Hf2ZrTi2N5 (R-3m)

The starting structure is that of HfN (Fm-3m), with 1/5 of the Hf replaced by Zr and 2/5 of the Hf replaced by Ti in one ordered arrangement.

Method
We optimised the atoms and lattice with plane-wave PBE in VASP, keeping the symmetry. For comparison we relaxed it with the machine-learned potential MACE-MPA-0.

Computing times, on virtual CPUs of a shared server
Method | k-points | One run
PBE (VASP) | 11×11×11 | 2.8 min on 8 CPUs
r2SCAN (VASP) | 11×11×11 | 5.2 min on 12 CPUs
MACE-MPA-0 | n/a | under 1 s on 1 CPU
One run is the wall time to compute the 10-atom cell from scratch, at fixed geometry with those k-points, plus any analysis of its bands, orbitals and charges, which differs between methods.

The density of states is a broadened average over interpolated bands, and can be 20% or more from the value at the Fermi level itself. The k-mesh alone can make changes of about 3% in the density of states, so its trend here is hardly resolved.

Structure
The crystal is trigonal (R-3m). Its primitive cell in POSCAR format:
Hf2ZrTi2N5
1.0
0 -2.7302 1.5763
0 0 3.1526
-12.7506 -0.9101 -1.5763
N Ti Zr Hf
5 2 1 2
Direct
0.0982 0.8036 0.7053
0.702 0.5961 0.8941
0.298 0.4039 0.1059
0.9018 0.1964 0.2947
0.5 0 0.5
0.3995 0.2009 0.8014
0.6005 0.7991 0.1986
0 0 0
0.7982 0.4037 0.6055
0.2018 0.5963 0.3945

Properties
Property | PBE | MACE-MPA-0
Formation energy (eV/atom) | −1.721 | −1.760
Volume per atom (Å³) | 10.97 | 10.97
Bulk modulus (GPa) | n/a | 260
Density of states at E_F (states/eV per atom) | 0.40 | n/a

It has no band gap in PBE, and the states at the Fermi level are mainly Ti d and Hf d.

Stability
At 0 K, MACE-MPA-0 finds no imaginary vibration in a supercell of 40 atoms.